Relaxed structures: WMo3Se7Te

In WMo3Se7Te, one W atom in 4 was replaced by In or Bi. All runs used one cell of 48 atoms, in which the atoms and the lattice relaxed.

WMo3Se7Te (P3m1), relaxed in r2SCAN+D3(BJ):
{"group": "P3m1", "cell": {"a": 3.327, "c": 26.328}, "sites": [["Mo", "1a", 0, 0, 0.6202], ["Mo", "1c", "2/3", "1/3", 0.3741], ["Mo", "1c", "2/3", "1/3", 0.8816], ["Se", "1a", 0, 0, 0.3115], ["Se", "1a", 0, 0, 0.4366], ["Se", "1a", 0, 0, 0.9436], ["Se", "1c", "2/3", "1/3", 0.0646], ["Se", "1c", "2/3", "1/3", 0.1902], ["Se", "1c", "2/3", "1/3", 0.5576], ["Se", "1c", "2/3", "1/3", 0.6827], ["Te", "1a", 0, 0, 0.8098], ["W", "1a", 0, 0, 0.1275]]}

WMo3Se7Te (P3m1), relaxed in rVV10:
{"group": "P3m1", "cell": {"a": 3.384, "c": 26.535}, "sites": [["Mo", "1a", 0, 0, 0.62], ["Mo", "1c", "2/3", "1/3", 0.374], ["Mo", "1c", "2/3", "1/3", 0.8817], ["Se", "1a", 0, 0, 0.3107], ["Se", "1a", 0, 0, 0.4372], ["Se", "1a", 0, 0, 0.9444], ["Se", "1c", "2/3", "1/3", 0.064], ["Se", "1c", "2/3", "1/3", 0.1911], ["Se", "1c", "2/3", "1/3", 0.5567], ["Se", "1c", "2/3", "1/3", 0.6832], ["Te", "1a", 0, 0, 0.8093], ["W", "1a", 0, 0, 0.1276]]}

WMo3Se7Te (P3m1), relaxed in r2SCAN+D3(BJ)-ATM:
{"group": "P3m1", "cell": {"a": 3.333, "c": 26.61}, "sites": [["Mo", "1a", 0, 0, 0.6202], ["Mo", "1b", "1/3", "2/3", 0.3741], ["Mo", "1b", "1/3", "2/3", 0.8815], ["Se", "1a", 0, 0, 0.3122], ["Se", "1a", 0, 0, 0.436], ["Se", "1a", 0, 0, 0.9428], ["Se", "1b", "1/3", "2/3", 0.0653], ["Se", "1b", "1/3", "2/3", 0.1896], ["Se", "1b", "1/3", "2/3", 0.5583], ["Se", "1b", "1/3", "2/3", 0.6821], ["Te", "1a", 0, 0, 0.8105], ["W", "1a", 0, 0, 0.1275]]}

In substituting for W in WMo3Se7Te (P3m1), 1 in 4, spin-polarized, relaxed in r2SCAN+D3(BJ):
{"group": "P3m1", "cell": {"a": 6.734, "c": 26.175}, "sites": [["In", "1a", 0, 0, 0.8723], ["Mo", "1a", 0, 0, 0.3798], ["Mo", "1b", "1/3", "2/3", 0.1182], ["Mo", "1b", "1/3", "2/3", 0.6259], ["Mo", "3d", 0, 0.5, 0.3798], ["Mo", "3d", 0.3333, 0.1666, 0.1182], ["Mo", "3d", 0.3333, 0.1667, 0.626], ["Se", "1a", 0, 0, 0.0564], ["Se", "1a", 0, 0, 0.5636], ["Se", "1a", 0, 0, 0.6885], ["Se", "1b", "1/3", "2/3", 0.3174], ["Se", "1b", "1/3", "2/3", 0.4423], ["Se", "1b", "1/3", "2/3", 0.8106], ["Se", "1b", "1/3", "2/3", 0.9352], ["Se", "3d", 0.0002, 0.5001, 0.6884], ["Se", "3d", 0.3333, 0.1667, 0.4423], ["Se", "3d", 0.3333, 0.1667, 0.3174], ["Se", "3d", 0.3491, 0.1745, 0.9372], ["Se", "3d", 0.3506, 0.1753, 0.8081], ["Se", "3d", 0.5, 0.0001, 0.0564], ["Se", "3d", 0.5001, 0.0001, 0.5636], ["Te", "1a", 0, 0, 0.1898], ["Te", "3d", 0.5, 0, 0.1897], ["W", "3d", 0.5006, 0.0013, 0.8729]]}

In substituting for W in WMo3Se7Te (P3m1), 1 in 4, spin-polarized, relaxed in rVV10:
{"group": "P3m1", "cell": {"a": 6.851, "c": 26.384}, "sites": [["In", "1a", 0, 0, 0.8724], ["Mo", "1a", 0, 0, 0.38], ["Mo", "1b", "1/3", "2/3", 0.1183], ["Mo", "1b", "1/3", "2/3", 0.6258], ["Mo", "3d", 0, 0.5, 0.38], ["Mo", "3d", 0.3332, 0.1666, 0.1182], ["Mo", "3d", 0.3333, 0.1667, 0.6259], ["Se", "1a", 0, 0, 0.0557], ["Se", "1a", 0, 0, 0.5629], ["Se", "1a", 0, 0, 0.6891], ["Se", "1b", "1/3", "2/3", 0.3169], ["Se", "1b", "1/3", "2/3", 0.4431], ["Se", "1b", "1/3", "2/3", 0.8096], ["Se", "1b", "1/3", "2/3", 0.9358], ["Se", "3d", 0.0001, 0.5, 0.0558], ["Se", "3d", 0.0002, 0.5001, 0.689], ["Se", "3d", 0.3333, 0.1667, 0.4431], ["Se", "3d", 0.3333, 0.1667, 0.3169], ["Se", "3d", 0.3502, 0.1751, 0.9379], ["Se", "3d", 0.351, 0.1755, 0.8073], ["Se", "3d", 0.5001, 0.0001, 0.5629], ["Te", "1a", 0, 0, 0.1904], ["Te", "3d", 0.5, 0.0001, 0.1904], ["W", "3d", 0.5004, 0.0008, 0.8727]]}

In substituting for W in WMo3Se7Te (P3m1), 1 in 4, spin-polarized, relaxed in r2SCAN+D3(BJ)-ATM:
{"group": "P3m1", "cell": {"a": 6.745, "c": 26.448}, "sites": [["In", "1a", 0, 0, 0.8724], ["Mo", "1a", 0, 0, 0.3797], ["Mo", "1b", "1/3", "2/3", 0.1183], ["Mo", "1b", "1/3", "2/3", 0.6259], ["Mo", "3d", 0, 0.5, 0.3798], ["Mo", "3d", 0.3333, 0.1666, 0.1183], ["Mo", "3d", 0.3333, 0.1667, 0.626], ["Se", "1a", 0, 0, 0.0571], ["Se", "1a", 0, 0, 0.5642], ["Se", "1a", 0, 0, 0.6878], ["Se", "1b", "1/3", "2/3", 0.318], ["Se", "1b", "1/3", "2/3", 0.4416], ["Se", "1b", "1/3", "2/3", 0.8113], ["Se", "1b", "1/3", "2/3", 0.9345], ["Se", "3d", 0.0001, 0.5001, 0.6878], ["Se", "3d", 0.3333, 0.1667, 0.4416], ["Se", "3d", 0.3333, 0.1667, 0.318], ["Se", "3d", 0.3493, 0.1746, 0.9365], ["Se", "3d", 0.3505, 0.1753, 0.8088], ["Se", "3d", 0.5, 0.0001, 0.0571], ["Se", "3d", 0.5, 0.0001, 0.5642], ["Te", "1a", 0, 0, 0.1891], ["Te", "3d", 0.5, 0, 0.1891], ["W", "3d", 0.5006, 0.0012, 0.8729]]}

Bi substituting for W in WMo3Se7Te (P3m1), 1 in 4, spin-polarized, relaxed in r2SCAN+D3(BJ):
{"group": "P3m1", "cell": {"a": 6.763, "c": 26.133}, "sites": [["Bi", "1a", 0, 0, 0.8728], ["Mo", "1a", 0, 0, 0.3797], ["Mo", "1b", "1/3", "2/3", 0.1184], ["Mo", "1b", "1/3", "2/3", 0.6258], ["Mo", "3d", 0.3334, 0.1667, 0.1182], ["Mo", "3d", 0.3334, 0.1667, 0.626], ["Mo", "3d", 0.5, 0, 0.3797], ["Se", "1a", 0, 0, 0.0565], ["Se", "1a", 0, 0, 0.5637], ["Se", "1a", 0, 0, 0.6884], ["Se", "1b", "1/3", "2/3", 0.3174], ["Se", "1b", "1/3", "2/3", 0.4421], ["Se", "1b", "1/3", "2/3", 0.8119], ["Se", "1b", "1/3", "2/3", 0.9336], ["Se", "3d", 0.0003, 0.5002, 0.0566], ["Se", "3d", 0.0004, 0.5002, 0.6883], ["Se", "3d", 0.3333, 0.1667, 0.4421], ["Se", "3d", 0.3333, 0.1667, 0.3174], ["Se", "3d", 0.3614, 0.1807, 0.8066], ["Se", "3d", 0.3614, 0.1807, 0.9389], ["Se", "3d", 0.5001, 0.0002, 0.5636], ["Te", "1a", 0, 0, 0.1897], ["Te", "3d", 0.5001, 0.0001, 0.1897], ["W", "3d", 0.5041, 0.0082, 0.8728]]}

Bi substituting for W in WMo3Se7Te (P3m1), 1 in 4, spin-polarized, relaxed in rVV10:
{"group": "P3m1", "cell": {"a": 6.882, "c": 26.345}, "sites": [["Bi", "1a", 0, 0, 0.8727], ["Mo", "1a", 0, 0, 0.38], ["Mo", "1b", "1/3", "2/3", 0.1185], ["Mo", "1b", "1/3", "2/3", 0.6256], ["Mo", "3d", 0.3334, 0.1667, 0.1183], ["Mo", "3d", 0.3334, 0.1667, 0.6258], ["Mo", "3d", 0.5, 0, 0.38], ["Se", "1a", 0, 0, 0.0559], ["Se", "1a", 0, 0, 0.5629], ["Se", "1a", 0, 0, 0.6889], ["Se", "1b", "1/3", "2/3", 0.317], ["Se", "1b", "1/3", "2/3", 0.443], ["Se", "1b", "1/3", "2/3", 0.8115], ["Se", "1b", "1/3", "2/3", 0.9338], ["Se", "3d", 0.0004, 0.5002, 0.0561], ["Se", "3d", 0.0006, 0.5003, 0.6887], ["Se", "3d", 0.3333, 0.1667, 0.443], ["Se", "3d", 0.3333, 0.1667, 0.317], ["Se", "3d", 0.362, 0.181, 0.8054], ["Se", "3d", 0.362, 0.181, 0.9399], ["Se", "3d", 0.5002, 0.0003, 0.5628], ["Te", "1a", 0, 0, 0.1904], ["Te", "3d", 0.5001, 0.0002, 0.1905], ["W", "3d", 0.5053, 0.0105, 0.8726]]}

Bi substituting for W in WMo3Se7Te (P3m1), 1 in 4, spin-polarized, relaxed in r2SCAN+D3(BJ)-ATM:
{"group": "P3m1", "cell": {"a": 6.775, "c": 26.389}, "sites": [["Bi", "1a", 0, 0, 0.8729], ["Mo", "1a", 0, 0, 0.3797], ["Mo", "1b", "1/3", "2/3", 0.1184], ["Mo", "1b", "1/3", "2/3", 0.6259], ["Mo", "3d", 0.3334, 0.1667, 0.1183], ["Mo", "3d", 0.3334, 0.1667, 0.626], ["Mo", "3d", 0.5, 0, 0.3797], ["Se", "1a", 0, 0, 0.0571], ["Se", "1a", 0, 0, 0.5643], ["Se", "1a", 0, 0, 0.6878], ["Se", "1b", "1/3", "2/3", 0.318], ["Se", "1b", "1/3", "2/3", 0.4415], ["Se", "1b", "1/3", "2/3", 0.8126], ["Se", "1b", "1/3", "2/3", 0.933], ["Se", "3d", 0.0002, 0.5001, 0.0572], ["Se", "3d", 0.0003, 0.5002, 0.6877], ["Se", "3d", 0.3333, 0.1667, 0.4415], ["Se", "3d", 0.3333, 0.1667, 0.318], ["Se", "3d", 0.3614, 0.1807, 0.8073], ["Se", "3d", 0.3615, 0.1807, 0.9383], ["Se", "3d", 0.5001, 0.0002, 0.5643], ["Te", "1a", 0, 0, 0.189], ["Te", "3d", 0.5001, 0.0001, 0.189], ["W", "3d", 0.5042, 0.0083, 0.8728]]}
